Relaxed structures: Ga5Al3Se8

Biaxial strain was applied to Ga5Al3Se8 in the (0001) plane. Positive strain is tensile. The atoms and the rest of the lattice relaxed, so that the only stress is the imposed one.

Ga5Al3Se8 (P3m1), +1% biaxial strain in the (0001) plane, relaxed in PBE+D3(BJ) (GPAW):
{"group": "P3m1", "cell": {"a": 3.798, "c": 31.874}, "sites": [["Al", "1a", 0, 0, 0.4617], ["Al", "1b", "1/3", "2/3", 0.2107], ["Al", "1c", "2/3", "1/3", 0.7114], ["Ga", "1a", 0, 0, 0.0394], ["Ga", "1a", 0, 0, 0.54], ["Ga", "1a", 0, 0, 0.9625], ["Ga", "1b", "1/3", "2/3", 0.2891], ["Ga", "1c", "2/3", "1/3", 0.7897], ["Se", "1a", 0, 0, 0.1753], ["Se", "1a", 0, 0, 0.3264], ["Se", "1a", 0, 0, 0.676], ["Se", "1a", 0, 0, 0.827], ["Se", "1b", "1/3", "2/3", 0.4263], ["Se", "1b", "1/3", "2/3", 0.5773], ["Se", "1c", "2/3", "1/3", 0.0765], ["Se", "1c", "2/3", "1/3", 0.9257]]}

Ga5Al3Se8 (P3m1), +2% biaxial strain in the (0001) plane, relaxed in PBE+D3(BJ) (GPAW):
{"group": "P3m1", "cell": {"a": 3.835, "c": 31.684}, "sites": [["Al", "1a", 0, 0, 0.4615], ["Al", "1b", "1/3", "2/3", 0.2105], ["Al", "1c", "2/3", "1/3", 0.7111], ["Ga", "1a", 0, 0, 0.0396], ["Ga", "1a", 0, 0, 0.5402], ["Ga", "1a", 0, 0, 0.9622], ["Ga", "1b", "1/3", "2/3", 0.2893], ["Ga", "1c", "2/3", "1/3", 0.7899], ["Se", "1a", 0, 0, 0.1755], ["Se", "1a", 0, 0, 0.3263], ["Se", "1a", 0, 0, 0.6761], ["Se", "1a", 0, 0, 0.8268], ["Se", "1b", "1/3", "2/3", 0.4265], ["Se", "1b", "1/3", "2/3", 0.5772], ["Se", "1c", "2/3", "1/3", 0.0764], ["Se", "1c", "2/3", "1/3", 0.9259]]}

Ga5Al3Se8 (P3m1), +3% biaxial strain in the (0001) plane, relaxed in PBE+D3(BJ) (GPAW):
{"group": "P3m1", "cell": {"a": 3.873, "c": 31.488}, "sites": [["Al", "1a", 0, 0, 0.4612], ["Al", "1b", "1/3", "2/3", 0.2103], ["Al", "1c", "2/3", "1/3", 0.7108], ["Ga", "1a", 0, 0, 0.0399], ["Ga", "1a", 0, 0, 0.5405], ["Ga", "1a", 0, 0, 0.962], ["Ga", "1b", "1/3", "2/3", 0.2896], ["Ga", "1c", "2/3", "1/3", 0.7901], ["Se", "1a", 0, 0, 0.1756], ["Se", "1a", 0, 0, 0.3262], ["Se", "1a", 0, 0, 0.6761], ["Se", "1a", 0, 0, 0.8267], ["Se", "1b", "1/3", "2/3", 0.4266], ["Se", "1b", "1/3", "2/3", 0.5771], ["Se", "1c", "2/3", "1/3", 0.0763], ["Se", "1c", "2/3", "1/3", 0.926]]}

Ga5Al3Se8 (P3m1), +3% biaxial strain in the (0001) plane, other dimensions held, relaxed in PBE+D3(BJ) (GPAW):
{"group": "P3m1", "cell": {"a": 3.873, "c": 32.058}, "sites": [["Al", "1a", 0, 0, 0.4619], ["Al", "1b", "1/3", "2/3", 0.2109], ["Al", "1c", "2/3", "1/3", 0.7115], ["Ga", "1a", 0, 0, 0.0392], ["Ga", "1a", 0, 0, 0.54], ["Ga", "1a", 0, 0, 0.9624], ["Ga", "1b", "1/3", "2/3", 0.289], ["Ga", "1c", "2/3", "1/3", 0.7896], ["Se", "1a", 0, 0, 0.1767], ["Se", "1a", 0, 0, 0.3251], ["Se", "1a", 0, 0, 0.6773], ["Se", "1a", 0, 0, 0.8257], ["Se", "1b", "1/3", "2/3", 0.4277], ["Se", "1b", "1/3", "2/3", 0.5761], ["Se", "1c", "2/3", "1/3", 0.0751], ["Se", "1c", "2/3", "1/3", 0.9269]]}
